Relaxed structures: InN

Hydrostatic pressure was applied to InN. The atoms and the lattice relaxed at each pressure.

InN (Fm-3m), relaxed in PBE+rVV10L (VASP):
{"group": "Fm-3m", "cell": {"a": 4.692}, "sites": [["In", "4a", 0, 0, 0], ["N", "4b", 0, 0, 0.5]]}

InN (Fm-3m), at 3 GPa, relaxed in PBEsol (GPAW):
{"group": "Fm-3m", "cell": {"a": 4.616}, "sites": [["In", "4a", 0, 0, 0], ["N", "4b", 0, 0, 0.5]]}

InN (Fm-3m), at 3 GPa, relaxed in PBE+rVV10L (VASP):
{"group": "Fm-3m", "cell": {"a": 4.665}, "sites": [["In", "4a", 0, 0, 0], ["N", "4b", 0, 0, 0.5]]}

InN (Fm-3m), at 3 GPa, relaxed in TPSS (VASP):
{"group": "Fm-3m", "cell": {"a": 4.66}, "sites": [["In", "4a", 0, 0, 0], ["N", "4b", 0, 0, 0.5]]}

InN (Fm-3m), at 3 GPa, relaxed in PBE (CP2K):
{"group": "Fm-3m", "cell": {"a": 4.701}, "sites": [["In", "4a", 0, 0, 0], ["N", "4b", 0, 0, 0.5]]}

InN (Fm-3m), at 6 GPa, relaxed in PBEsol (GPAW):
{"group": "Fm-3m", "cell": {"a": 4.593}, "sites": [["In", "4a", 0, 0, 0], ["N", "4b", 0, 0, 0.5]]}

InN (Fm-3m), at 6 GPa, relaxed in PBE+rVV10L (VASP):
{"group": "Fm-3m", "cell": {"a": 4.64}, "sites": [["In", "4a", 0, 0, 0], ["N", "4b", 0, 0, 0.5]]}

InN (Fm-3m), at 6 GPa, relaxed in TPSS (VASP):
{"group": "Fm-3m", "cell": {"a": 4.637}, "sites": [["In", "4a", 0, 0, 0], ["N", "4b", 0, 0, 0.5]]}

InN (Fm-3m), at 6 GPa, relaxed in PBE (CP2K):
{"group": "Fm-3m", "cell": {"a": 4.675}, "sites": [["In", "4a", 0, 0, 0], ["N", "4b", 0, 0, 0.5]]}

InN (Fm-3m), at 12 GPa, relaxed in PBEsol (GPAW):
{"group": "Fm-3m", "cell": {"a": 4.552}, "sites": [["In", "4a", 0, 0, 0], ["N", "4b", 0, 0, 0.5]]}

InN (Fm-3m), at 12 GPa, relaxed in PBE+rVV10L (VASP):
{"group": "Fm-3m", "cell": {"a": 4.595}, "sites": [["In", "4a", 0, 0, 0], ["N", "4b", 0, 0, 0.5]]}

InN (Fm-3m), at 12 GPa, relaxed in TPSS (VASP):
{"group": "Fm-3m", "cell": {"a": 4.594}, "sites": [["In", "4a", 0, 0, 0], ["N", "4b", 0, 0, 0.5]]}

InN (Fm-3m), at 12 GPa, relaxed in PBE (CP2K):
{"group": "Fm-3m", "cell": {"a": 4.628}, "sites": [["In", "4a", 0, 0, 0], ["N", "4b", 0, 0, 0.5]]}
